Computed properties of Mg2MnCdSeTe3 (Pm)

Mg2MnCdSeTe3 was modelled from Mg2Cd2SeTe3 (Pm; itself made from CdTe by substitution) by replacing 50% of the Cd by Hg in an ordered pattern, then replacing Hg by Mn.

We optimised the atoms and lattice with plane-wave HSE06 in VASP, keeping the symmetry. We then ran PBEsol+SOC (VASP) on the result. For comparison we relaxed it with r2SCAN (VASP).

Computing times, on virtual CPUs of a shared Intel Xeon server
Method | k-points | One run
HSE06 (VASP) | 2×4×2 | not given
r2SCAN (VASP) | 3×5×3 | not given
PBEsol+SOC (VASP) | 3×5×3 | not given
rSCAN (VASP) | 3×5×3 | not given
r2SCANh (VASP) | 2×3×2 | not given
PBEsol+DMFT (w2dynamics) | 8×6×4 | 16 min on 8 CPUs
One run is the wall time to compute the 8-atom cell from scratch, at fixed geometry with those k-points, plus any analysis of its bands, orbitals and charges, which differs between methods. Semilocal runs correct the energies, forces and stresses of HSE06 (VASP) for a coarse k-mesh, and a single run's time leaves them out. DMFT's k-points and times are for primitive cells, which can have fewer atoms, and one run covers its bands and all the iterations of its loop.

The formation energy's elemental references include antiferromagnetic fcc Mn. The HSE06 k-mesh is coarse, which can put its gap about 0.05 eV off. Bulk Mg2MnCdSeTe3 was computed with parallel spins. At its relaxed geometry under PBEsol, one antiparallel start ends about 60 meV per magnetic atom lower, so the moment, gap and stability given are not the ground state's.

The crystal is monoclinic (Pm). Its primitive cell in fractional coordinates:
a, b, c = 7.318, 4.493, 7.782 Å; α, β, γ = 90°, 90.17°, 90°
Mg 0.4893 0.5 0.3151
Mg 0.9911 0.5 0.6645
Se 0.3759 0 0.175
Mn 0.024 0 0.1716
Cd 0.4934 0 0.8467
Te 0.8744 0.5 0.3245
Te 0.3714 0.5 0.6589
Te 0.8804 0 0.8437

Property | HSE06 | r2SCAN | PBEsol+SOC
Band gap (eV) | 2.11 | 1.65 | 0.90
Formation energy (eV/atom) | −0.912 | −0.886 | n/a
Spin moment per atom (μB) | 0.62 | 0.63 | 0.62
Volume per atom (Å³) | 31.99 | 31.81 | n/a
Harmonic-mean electron mass (m_e) | 0.169 | 0.173 | n/a

EV93 in the program VASP disagrees on the harmonic-mean electron mass, giving 2.337 m_e. PBEsol in the program GPAW disagrees on the formation energy, giving −0.540 eV/atom. Dynamical mean-field theory (PBEsol+DMFT in w2dynamics; U = 6 eV and J = 0.76 eV on Mn d; a static U of 3 eV on Se p and 2 eV on Te p) describes the paramagnet at 600 K. Such results depend on U and J, and a gap is typically 0.6 eV off. The paramagnet is an insulator, whose gap is set by a wide band with few states. It has a gap of about 1.7 eV and unscreened d moments of up to 4.8 μB.

At 0 K, the machine-learned potential MACE-MPA-0 finds no imaginary vibration in a supercell of 64 atoms.